Relaxed structures: InAlN2

Films of InAlN2 with (11-20) faces were cut to different thicknesses. Each has the bulk's composition, and bare surfaces. Indices refer to the conventional cell of the ordered crystal (R3m). The in-plane lattice was held at the bulk's, and all atoms relaxed.

The (11-20) surface of InAlN2 (R3m), 5.0 Å film, relaxed in PBE (Quantum ESPRESSO):
12
Lattice="5.8486 0.0032 0 -1.8983 5.4454 0 0 0 16.3304" pbc="T T F"
N 3.131 2.097 6.33
In 2.831 0.06 6.514
N -0.954 4.635 6.632
Al 4.737 2.828 6.778
N -0.074 1.924 8.165
In 1.996 2.688 8.165
N 2.205 4.801 8.165
Al -1.851 5.399 8.165
Al 4.737 2.828 9.552
N -0.954 4.635 9.698
In 2.831 0.06 9.816
N 3.131 2.097 10

The (11-20) surface of InAlN2 (R3m), 6.7 Å film, relaxed in PBE (Quantum ESPRESSO):
16
Lattice="5.8486 0.0032 0 -1.8983 5.4454 0 0 0 17.9957" pbc="T T F"
N 3.135 2.121 6.294
In 2.827 0.09 6.536
N -0.929 4.625 6.733
Al 4.721 2.824 6.86
In 1.965 2.698 8.054
N 2.177 4.814 8.146
Al -1.883 5.416 8.144
N -0.087 1.928 8.163
N 3.126 2.092 9.849
N -1.036 4.651 9.833
Al -0.934 2.693 9.852
In 1.016 5.42 9.941
Al 5.671 0.101 11.135
N 0.02 1.902 11.262
In 1.878 2.813 11.459
N 2.186 4.844 11.701

The (11-20) surface of InAlN2 (R3m), 8.3 Å film, relaxed in PBE (Quantum ESPRESSO):
20
Lattice="5.8486 0.0032 0 -1.8983 5.4454 0 0 0 19.6609" pbc="T T F"
N 3.145 2.13 6.283
In 2.821 0.101 6.494
N -0.925 4.635 6.749
Al 4.719 2.834 6.88
In 1.964 2.7 8.049
N 2.183 4.814 8.088
N -0.096 1.937 8.216
Al -1.879 5.412 8.189
N 3.087 2.097 9.83
Al 4.883 2.705 9.83
N -1.068 4.682 9.83
In 1.026 5.399 9.83
N -0.096 1.937 11.445
Al -1.879 5.412 11.472
In 1.964 2.7 11.612
N 2.183 4.814 11.572
Al 4.719 2.834 12.781
N -0.925 4.635 12.912
In 2.821 0.101 13.167
N 3.145 2.13 13.378

The (11-20) surface of InAlN2 (R3m), 10.0 Å film, relaxed in PBE (Quantum ESPRESSO):
24
Lattice="5.8486 0.0032 0 -1.8983 5.4454 0 0 0 21.3261" pbc="T T F"
N 3.154 2.139 6.264
In 2.829 0.111 6.493
N -0.909 4.637 6.793
Al 4.718 2.836 6.901
In 1.949 2.71 8.011
N 2.188 4.818 8.084
N -0.097 1.94 8.231
Al -1.879 5.419 8.214
N 3.088 2.097 9.773
In 1.02 5.406 9.82
Al 4.878 2.702 9.87
N -1.071 4.683 9.881
N -0.122 1.96 11.445
In 1.969 2.683 11.506
Al 3.929 5.425 11.456
N 2.139 4.819 11.553
Al -0.93 2.696 13.112
N -1.047 4.662 13.095
N 3.137 2.096 13.242
In 1 5.433 13.315
Al 5.667 0.113 14.426
N 0.04 1.914 14.533
In 1.88 2.834 14.833
N 2.204 4.862 15.062
